Relaxed structures: PtPdS4

In PtPdS4, every S atom was replaced by Se or Te. Each began in the structure of PtPdS4, and the atoms and the lattice relaxed within its symmetry.

PtPdS4 (P21/c), relaxed in rev-vdW-DF2 (VASP):
{"group": "P2_1/c", "cell": {"a": 7.731, "b": 5.471, "c": 5.559, "beta": 92.56}, "sites": [["Pd", "2a", 0, 0, 0], ["Pt", "2d", 0.5, 0, 0.5], ["S", "4e", 0.0826, 0.6043, 0.1156], ["S", "4e", 0.4162, 0.1072, 0.1077]]}

PtPdTe4 (P21/c), relaxed in rev-vdW-DF2 (VASP):
{"group": "P2_1/c", "cell": {"a": 6.654, "b": 6.631, "c": 6.675, "beta": 90.87}, "sites": [["Pd", "2a", 0, 0, 0], ["Pt", "2d", 0.5, 0, 0.5], ["Te", "4e", 0.132, 0.131, 0.3696], ["Te", "4e", 0.3656, 0.6355, 0.363]]}
